CoNi2Cu (I-4m2)

The starting structure is that of Ni (Fm-3m), with 1/4 of the Ni replaced by Co and 1/4 of the Ni replaced by Cu in one ordered arrangement.

The geometry is from PBEsol (VASP, 500 eV cutoff) under symmetry constraints. Values from the machine-learned potential PET-OMat-S follow a separate relaxation.

Computing times, on virtual CPUs of a shared server
Method | k-points | One run
PBEsol (VASP) | 15×15×15 | 3.8 min on 4 CPUs
MS2 (VASP) | 15×15×15 | 18 min on 12 CPUs
PET-OMat-S | n/a | under 1 s on 1 CPU
One run is the wall time to compute the 4-atom cell from scratch, at fixed geometry with those k-points, plus any analysis of its bands, orbitals and charges, which differs between methods.

The plasma energy is the unscreened one, from the bands' slopes on the Fermi surface, which was sampled on a fine grid of its own, and not on the k-mesh. It is not the plasmon's energy, which is shifted by transitions between bands. Among metals that have been measured, Drude fits to optical data mostly come within 10% of such values for simple and noble metals. They are up to about 40% lower for transition metals and their compounds, and lower still for strongly correlated ones. The mean over directions is a root mean square. Bulk CoNi2Cu was computed with parallel spins. At its relaxed geometry under PBEsol, one antiparallel start ends about 55 meV per magnetic atom higher, and no other order was tried.

Property | PBEsol | PET-OMat-S
Formation energy (eV/atom) | 0.074 | 0.074
Spin moment per atom (μB) | 0.69 | n/a
Volume per atom (Å³) | 10.61 | 11.02
Drude plasma energy (mean over directions), in eV | 5.84 | n/a

It has no band gap in PBEsol, and the states at the Fermi level are mainly Co d and Ni d.

At 0 K, PET-OMat-S finds no imaginary vibration in a supercell of 32 atoms. In PBEsol it is unstable against its elements.

data_CoNi2Cu
_symmetry_space_group_name_H-M 'I-4m2'
_symmetry_Int_Tables_number 119
_cell_length_a 3.463
_cell_length_b 3.463
_cell_length_c 7.078
_cell_angle_alpha 90
_cell_angle_beta 90
_cell_angle_gamma 90
loop_
_atom_site_label
_atom_site_fract_x
_atom_site_fract_y
_atom_site_fract_z
Co1 0 0 0
Ni1 0 0 0.5
Ni2 0.5 0 0.25
Cu1 0 0.5 0.25